Trigonal Bi2FeNiO6 from first principles

The starting structure is that of BiNiO3 (R3), with the Ni on one of its sites replaced by Fe.

Method
VASP relaxed the atoms and the lattice in PBE+U, with PBE PAW potentials (O, Fe_pv, Ni_pv, Bi), a 520 eV cutoff, Gaussian smearing of 0.05 eV, U = 5.3 eV on Fe d, U = 6.2 eV on Ni d and 5×5×5 k-points along the computed cell's own vectors. r2SCAN was run once at that geometry, with no U, from the same starting spins. The spins are collinear and spin–orbit coupling is left out, so no moment has an orbital part. An atom's moment is the part within a sphere round it, so the atoms' moments needn't add up to the cell's. In a test, such moments on V to Ni lay typically 0.2 to 0.4 μB from measured ordered moments. In a test, a search of spin orders like the one below ended with antiparallel spins for three in four known antiferromagnets, and with parallel ones for seven in eight ferromagnets.

Computing times, on virtual CPUs of a shared server
Method | k-points | Work | Runs | Total CPU time
PBE+U (VASP) | 5×5×5 | 1 cell of 10 atoms, relaxed | 18 | 3.1 h
r2SCAN (VASP) | 5×5×5 | 1 cell of 10 atoms, fixed geometry | 1 | 11 min
A total includes any relaxation, mostly from another method's geometry, and further runs for band edges, spin states, other properties or references, whose cells and meshes can differ.

In a metal, r2SCAN tends to overstate moments. The PBE+U formation energy is against the pure elements, each relaxed by the same method but with no U on Fe or Ni. It includes the fitted corrections of Wang et al. (2021) that the Materials Project uses: −0.687 eV for each O, −2.256 eV for each Fe and −2.541 eV for each Ni. In a test on known compounds, such values lay typically 0.05 eV per atom from measured enthalpies, and over 0.18 in one case of ten. It doesn't show whether the crystal is stable against other compounds.

Results
Property | Method and value
Net spin moment of the 10-atom cell | PBE+U gives 2.00 μB, r2SCAN gives 2.00 μB
Formation energy | PBE+U gives −1.500 eV/atom
Volume | PBE+U gives 12.79 Å³ per atom

In PBE+U the state given has antiparallel spins that don't cancel, and no gap or one of under 0.1 eV. Its spins started with sizes of 5 μB on Fe and 1 μB on Ni. The crystal was first relaxed from a start with parallel spins, and two other patterns of signs were then tried at that geometry. The lower lay 74 meV per atom of Fe or Ni below the first state, so it was relaxed in its turn and is the one given. The first had parallel spins, with a net moment of 6.00 μB for this cell. An order that wasn't tried may lie lower. The relaxation kept the symmetry of the atoms and their starting spins. Any distortions of under 0.02 Å were then averaged out.

Structure
The crystal is trigonal, R3 (No. 146, hexagonal axes), with a = 5.577 Å, c = 14.249 Å. These and the sites are of the conventional cell, and the computed one has 10 atoms.

Element | Site | Position | Spin moment in PBE+U (μB) | Spin moment in r2SCAN (μB)
O | 9b | 0.2591, 0.3085, 0.0888 | −0.13 | −0.13
O | 9b | 0.0150, 0.4222, 0.2584 | 0.01 | 0.03
Fe | 3a | 0, 0, 0.9911 | 4.22 | 3.95
Ni | 3a | 0, 0, 0.4930 | −1.76 | −1.66
Bi | 3a | 0, 0, 0.7063 | −0.09 | −0.05
Bi | 3a | 0, 0, 0.2114 | 0.02 | 0.02